Relaxed structures: NaCuZrTe3

Films of NaCuZrTe3 with (001) faces were cut to different thicknesses. Each has the bulk's composition, and bare surfaces. The in-plane lattice was held at the bulk's, and all atoms relaxed.

NaCuZrTe3 (Pnma), relaxed in HSE06:
{"group": "Pnma", "cell": {"a": 14.696, "b": 4.108, "c": 11.044}, "sites": [["Cu", "4c", 0.0065, 0.75, 0.0921], ["Na", "4c", 0.2272, 0.25, 0.0525], ["Te", "4c", 0.1019, 0.25, 0.5617], ["Te", "4c", 0.1065, 0.75, 0.8849], ["Te", "4c", 0.1377, 0.75, 0.2534], ["Zr", "4c", 0.0083, 0.25, 0.3172]]}

NaCuZrTe3 (Pnma), relaxed in PBEsol:
{"group": "Pnma", "cell": {"a": 14.716, "b": 3.968, "c": 10.841}, "sites": [["Cu", "4c", 0.0093, 0.75, 0.0923], ["Na", "4c", 0.2271, 0.25, 0.0473], ["Te", "4c", 0.1049, 0.25, 0.5628], ["Te", "4c", 0.105, 0.75, 0.8836], ["Te", "4c", 0.1425, 0.75, 0.2494], ["Zr", "4c", 0.0124, 0.25, 0.3214]]}

The (001) surface of NaCuZrTe3 (Pnma), 5.4 Å film, relaxed in HSE06:
12
Lattice="14.6973 0 0 0 4.1066 0 0 0 17.4071" pbc="T T F"
Te 0.703 3.08 6.545
Te 8.114 1.027 6.972
Na 3.123 1.027 7.269
Zr 14.049 1.027 8.131
Te 11.974 3.08 8.346
Cu 8.8 3.08 8.358
Cu 1.451 3.08 9.049
Te 4.625 3.08 9.061
Zr 6.7 1.027 9.276
Na 10.472 1.027 10.138
Te 0.766 1.027 10.435
Te 8.052 3.08 10.862

The (001) surface of NaCuZrTe3 (Pnma), 5.4 Å film, relaxed in PBEsol:
12
Lattice="14.7405 0 0 0 3.9643 0 0 0 17.4071" pbc="T T F"
Te 0.673 2.973 6.522
Te 8.228 0.991 6.987
Na 3.109 0.991 7.231
Zr 14.086 0.991 8.163
Te 11.965 2.973 8.338
Cu 8.841 2.973 8.437
Cu 1.47 2.973 8.97
Te 4.594 2.973 9.069
Zr 6.715 0.991 9.245
Na 10.479 0.991 10.176
Te 0.857 0.991 10.42
Te 8.043 2.973 10.885

The (001) surface of NaCuZrTe3 (Pnma), 5.4 Å film, relaxed in r2SCAN:
12
Lattice="14.6498 0 0 0 4.1124 0 0 0 17.4071" pbc="T T F"
Te 0.689 3.084 6.516
Te 8.164 1.028 7.01
Na 3.092 1.028 7.242
Zr 13.995 1.028 8.122
Cu 8.763 3.084 8.409
Te 11.909 3.084 8.38
Cu 1.438 3.084 8.998
Te 4.584 3.084 9.027
Zr 6.67 1.028 9.285
Na 10.417 1.028 10.165
Te 0.839 1.028 10.397
Te 8.014 3.084 10.891

The (001) surface of NaCuZrTe3 (Pnma), 10.8 Å film, relaxed in HSE06:
24
Lattice="14.6973 0 0 0 4.1066 0 0 0 22.8263" pbc="T T F"
Te 13.222 3.08 6.389
Na 10.966 1.027 7.2
Te 5.202 1.027 7.347
Cu 6.655 3.08 7.367
Zr 14.497 1.027 7.984
Te 1.773 3.08 8.43
Te 8.987 3.08 8.415
Zr 7.167 1.027 9.362
Na 3.48 1.027 10.247
Te 13.025 1.027 10.295
Cu 0.012 3.08 10.385
Te 5.801 3.08 10.957
Te 8.896 1.027 11.869
Cu 14.685 1.027 12.441
Te 1.672 3.08 12.531
Na 11.218 3.08 12.579
Zr 7.53 3.08 13.464
Te 5.71 1.027 14.412
Te 12.924 1.027 14.397
Zr 0.2 3.08 14.842
Cu 8.042 1.027 15.459
Te 9.496 3.08 15.479
Na 3.732 3.08 15.627
Te 1.475 1.027 16.437

The (001) surface of NaCuZrTe3 (Pnma), 10.8 Å film, relaxed in PBEsol:
24
Lattice="14.7405 0 0 0 3.9643 0 0 0 22.8263" pbc="T T F"
Te 13.288 2.973 6.396
Na 11.041 0.991 7.236
Te 5.076 0.991 7.479
Cu 6.571 2.973 7.504
Zr 14.547 0.991 8.04
Te 8.933 2.973 8.336
Te 1.805 2.973 8.495
Zr 7.157 0.991 9.457
Te 13.055 0.991 10.337
Na 3.411 0.991 10.363
Cu 0.033 2.973 10.411
Te 5.737 2.973 11.065
Te 9.004 0.991 11.761
Cu 14.708 0.991 12.415
Te 1.686 2.973 12.49
Na 11.33 2.973 12.463
Zr 7.583 2.973 13.37
Te 12.936 0.991 14.332
Te 5.807 0.991 14.49
Zr 0.193 2.973 14.787
Cu 8.17 0.991 15.323
Te 9.664 2.973 15.347
Na 3.7 2.973 15.591
Te 1.452 0.991 16.431

The (001) surface of NaCuZrTe3 (Pnma), 10.8 Å film, relaxed in r2SCAN:
24
Lattice="14.6498 0 0 0 4.1124 0 0 0 22.8263" pbc="T T F"
Te 13.167 3.084 6.379
Na 10.901 1.028 7.108
Te 5.188 1.028 7.302
Cu 6.613 3.084 7.433
Zr 14.442 1.028 7.987
Te 8.97 3.084 8.387
Te 1.767 3.084 8.457
Zr 7.15 1.028 9.366
Na 3.448 1.028 10.255
Te 12.982 1.028 10.319
Cu 0.003 3.084 10.394
Te 5.756 3.084 10.951
Te 8.894 1.028 11.875
Cu 14.647 1.028 12.433
Te 1.668 3.084 12.508
Na 11.202 3.084 12.571
Zr 7.499 3.084 13.46
Te 5.679 1.028 14.44
Te 12.882 1.028 14.369
Zr 0.208 3.084 14.84
Cu 8.037 1.028 15.393
Te 9.462 3.084 15.524
Na 3.749 3.084 15.718
Te 1.483 1.028 16.447

The (001) surface of NaCuZrTe3 (Pnma), 16.3 Å film, relaxed in HSE06:
36
Lattice="14.6973 0 0 0 4.1066 0 0 0 28.2456" pbc="T T F"
Te 13.329 3.08 6.12
Na 11.101 1.027 7.162
Te 5.59 1.027 7.387
Cu 7.037 3.08 7.531
Zr 14.64 1.027 7.683
Te 1.915 3.08 8.18
Te 9.301 3.08 8.744
Zr 7.38 1.027 9.549
Te 13.14 1.027 9.962
Cu 0.149 3.08 10.137
Na 3.487 1.027 10.193
Te 5.866 3.08 10.981
Na 11.313 3.08 11.863
Cu 0.03 1.027 12.212
Te 8.888 1.027 12.22
Te 1.667 3.08 12.353
Zr 7.331 3.08 13.629
Te 12.782 1.027 13.943
Te 5.433 1.027 14.302
Zr 14.68 3.08 14.617
Te 9.016 3.08 15.892
Te 1.539 1.027 16.026
Cu 7.379 1.027 16.034
Na 3.964 3.08 16.382
Te 13.215 3.08 17.265
Na 10.836 1.027 18.053
Cu 7.498 3.08 18.109
Te 5.791 1.027 18.283
Zr 0.031 1.027 18.697
Te 1.952 3.08 19.502
Te 9.263 3.08 20.065
Zr 7.291 1.027 20.563
Cu 14.386 3.08 20.715
Te 12.939 1.027 20.859
Na 3.752 1.027 21.084
Te 5.981 3.08 22.126

The (001) surface of NaCuZrTe3 (Pnma), 16.3 Å film, relaxed in PBEsol:
36
Lattice="14.7405 0 0 0 3.9643 0 0 0 28.2456" pbc="T T F"
Te 13.421 2.973 6.11
Na 11.194 0.991 7.181
Te 5.604 0.991 7.584
Zr 14.719 0.991 7.719
Cu 7.085 2.973 7.795
Te 1.973 2.973 8.249
Te 9.374 2.973 8.842
Zr 7.447 0.991 9.789
Te 13.183 0.991 9.971
Cu 0.174 2.973 10.142
Na 3.46 0.991 10.264
Te 5.793 2.973 11.133
Na 11.315 2.973 11.732
Cu 14.721 0.991 12.173
Te 8.951 0.991 12.346
Te 1.65 2.973 12.327
Zr 7.276 2.973 13.666
Te 12.741 0.991 13.819
Te 5.371 0.991 14.427
Zr 14.647 2.973 14.579
Te 1.581 0.991 15.9
Te 9.02 2.973 15.919
Cu 7.351 0.991 16.073
Na 3.945 2.973 16.514
Te 13.164 2.973 17.112
Na 10.831 0.991 17.982
Cu 7.544 2.973 18.104
Te 5.813 0.991 18.275
Zr 0.077 0.991 18.457
Te 2.004 2.973 19.404
Te 9.344 2.973 19.997
Zr 7.349 0.991 20.526
Cu 14.455 2.973 20.45
Te 12.975 0.991 20.662
Na 3.824 0.991 21.065
Te 6.051 2.973 22.136

The (001) surface of NaCuZrTe3 (Pnma), 16.3 Å film, relaxed in r2SCAN:
36
Lattice="14.6498 0 0 0 4.1124 0 0 0 28.2456" pbc="T T F"
Te 13.28 3.084 6.088
Na 11.052 1.028 7.11
Te 5.598 1.028 7.343
Cu 7.006 3.084 7.606
Zr 14.599 1.028 7.657
Te 1.925 3.084 8.188
Te 9.297 3.084 8.733
Zr 7.367 1.028 9.567
Te 13.104 1.028 9.953
Cu 0.141 3.084 10.108
Na 3.467 1.028 10.179
Te 5.823 3.084 10.984
Na 11.272 3.084 11.811
Cu 0.022 1.028 12.186
Te 8.879 1.028 12.247
Te 1.648 3.084 12.306
Zr 7.303 3.084 13.647
Te 12.728 1.028 13.9
Te 5.403 1.028 14.346
Zr 14.628 3.084 14.598
Te 8.973 3.084 15.94
Te 1.554 1.028 15.999
Cu 7.347 1.028 16.06
Na 3.947 3.084 16.435
Te 13.148 3.084 17.261
Na 10.791 1.028 18.066
Cu 7.466 3.084 18.138
Te 5.779 1.028 18.293
Zr 0.042 1.028 18.679
Te 1.972 3.084 19.513
Te 9.25 3.084 20.058
Zr 7.275 1.028 20.589
Cu 14.331 3.084 20.64
Te 12.923 1.028 20.902
Na 3.727 1.028 21.136
Te 5.955 3.084 22.158
